Computed properties of Mn4CoIr3Si4 (Pm)

Mn4CoIr3Si4 was derived from MnCoSi (Pnma) by replacing 75% of the Co by Ir in an ordered pattern.

We optimised the atoms and lattice with plane-wave LDA in VASP, keeping the symmetry. We then ran r2SCAN+rVV10 (VASP) on the result. For comparison we relaxed it with the machine-learned potential PET-OMat-S.

Computing times, on virtual CPUs of a shared server
Method | k-points | One run
LDA (VASP) | 6×9×5 | 3.3 min on 12 CPUs
r2SCAN+rVV10 (VASP) | 6×9×5 | 19 min on 16 CPUs
PET-OMat-S | n/a | under 1 s on 1 CPU
One run is the wall time to compute the 12-atom cell from scratch, at fixed geometry with those k-points, plus any analysis of its bands, orbitals and charges, which differs between methods.

The formation energy's elemental references include antiferromagnetic fcc Mn. The spins were started parallel, and another order may lie lower.

data_Mn4CoIr3Si4
_symmetry_space_group_name_H-M 'Pm'
_symmetry_Int_Tables_number 6
_cell_length_a 5.721
_cell_length_b 3.741
_cell_length_c 7.051
_cell_angle_alpha 90
_cell_angle_beta 90.31
_cell_angle_gamma 90
loop_
_atom_site_label
_atom_site_fract_x
_atom_site_fract_y
_atom_site_fract_z
Si1 0.7491 0.5 0.391
Si2 0.241 0 0.6222
Si3 0.2519 0.5 0.1211
Si4 0.7496 0 0.8634
Mn1 0.4748 0 0.3237
Mn2 0.5392 0.5 0.6798
Mn3 0.9595 0 0.1942
Mn4 0.0258 0.5 0.8052
Ir1 0.1559 0.5 0.4387
Co1 0.8451 0 0.5593
Ir2 0.6697 0.5 0.0624
Ir3 0.3384 0 0.9391

At 0 K, PET-OMat-S finds no imaginary vibration in a supercell of 48 atoms. Its LDA energy of mixing from MnCoSi and MnIrSi in the Pnma structure is +13 meV/atom.

Method | Formation energy (eV/atom) | Spin moment per atom (μB) | Volume per atom (Å³) | Bulk modulus (GPa)
LDA | −0.398 | 0.96 | 12.58 | n/a
PET-OMat-S | −0.520 | n/a | 13.50 | 156
r2SCAN+rVV10 | n/a | 1.23 | n/a | n/a

It has no band gap in LDA, and the states at the Fermi level are mainly Mn d and Ir d.